Be6ZnCdO8 (Imm2)

This crystal was built from Be3ZnO4 (Amm2; itself made from BeO by substitution) by replacing 50% of the Zn by Cd in an ordered pattern.

How was it computed?
The geometry is from PBEsol (Quantum ESPRESSO, 45 Ry cutoff) under symmetry constraints. Single-point runs followed with the hybrid HSE03 (VASP). Values from the machine-learned potential MACE-MPA-0+D3(BJ) follow a separate relaxation.

Computing times, on virtual CPUs of a shared server
Method | k-points | One run
PBEsol (Quantum ESPRESSO) | 6×6×6 | 2.3 min on 8 CPUs
mBJ (VASP) | 6×6×6 | not given
HSE03 (VASP) | 3×3×3 | not given
MACE-MPA-0+D3(BJ) | n/a | 1 s on 1 CPU
One run is the wall time to compute the 16-atom cell from scratch, at fixed geometry with those k-points, plus any analysis of its bands, orbitals and charges, which differs between methods.

Where are the atoms?
The crystal is orthorhombic (Imm2). Its primitive cell in extended XYZ format, in Å:
16
Lattice="0 0 5.5879 3.7312 -3.4079 -2.794 3.7312 3.4079 2.794" pbc="T T T"
Be 3.717 2.231 4.207
Be 3.717 2.231 6.969
Be 3.717 -2.231 -1.381
Be 3.717 -2.231 1.381
Be 5.139 0 0
Be 5.067 0 2.794
O 4.023 -1.373 0
O 3.845 -1.335 2.794
O 1.014 0 4.124
O 1.014 0 1.464
O 6.024 0 4.169
O 6.024 0 1.419
O 4.023 1.373 5.588
O 3.845 1.335 2.794
Cd 2.432 0 0
Zn 2.381 0 2.794

What does the calculation predict?
Method | Band gap (eV) | Formation energy (eV/atom) | Volume per atom (Å³) | Bulk modulus (GPa)
PBEsol | 2.80 | −2.235 | 8.88 | n/a
HSE03 | 4.35 | n/a | n/a | n/a
MACE-MPA-0+D3(BJ) | n/a | −2.307 | 8.99 | 149

In PBEsol the gap is direct in this ordered cell; the valence edge is mainly O p.

What is known of its stability?
At 0 K, MACE-MPA-0+D3(BJ) finds no imaginary vibration at the zone centre. Its PBEsol energy of mixing from Be3ZnO4 and Be3CdO4 in the Amm2 structure is +15 meV/atom.